Relaxed structures: AuBr

Sheets with different numbers of (001) layers were taken from layered AuBr, stacked as in the bulk. Each sheet stands free in vacuum, and its atoms and in-plane lattice relaxed.

AuBr (P42/ncm), relaxed in PBE+D3(BJ) (Quantum ESPRESSO):
{"group": "P4_2/ncm", "origin": 2, "cell": {"a": 4.188, "c": 12.414}, "sites": [["Au", "4c", 0, 0, 0.5], ["Br", "4e", 0.25, 0.25, 0.3385]]}

A sheet of AuBr (P42/ncm), 1 layer, relaxed in PBE+D3(BJ) (Quantum ESPRESSO):
4
Lattice="4.1434 0.0582 0 0.0582 4.1434 0 0 0 16.9833" pbc="T T F"
Br 0.029 2.072 6.445
Au 1.05 1.05 8.492
Au 3.151 3.151 8.492
Br 2.072 0.029 10.538

A sheet of AuBr (P42/ncm), 2 layers, relaxed in PBE+D3(BJ) (Quantum ESPRESSO):
8
Lattice="4.1586 0 0 0 4.1586 0 0 0 23.1667" pbc="T T F"
Br 0 2.079 6.407
Au 1.036 1.044 8.439
Au 3.123 3.115 8.439
Br 2.079 0 10.453
Br 0 2.079 12.714
Au 3.115 1.036 14.728
Au 1.044 3.123 14.728
Br 2.079 0 16.76

A sheet of AuBr (P42/ncm), 3 layers, relaxed in PBE+D3(BJ) (Quantum ESPRESSO):
12
Lattice="4.1763 0.0191 0 0.0191 4.1763 0 0 0 29.3502" pbc="T T F"
Br 0.01 2.088 6.424
Au 1.044 1.054 8.454
Au 3.151 3.142 8.454
Br 2.088 0.01 10.463
Br 0.01 2.088 12.67
Au 3.137 1.058 14.675
Au 1.058 3.137 14.675
Br 2.088 0.01 16.681
Br 0.01 2.088 18.887
Au 1.054 1.044 20.896
Au 3.142 3.151 20.896
Br 2.088 0.01 22.926
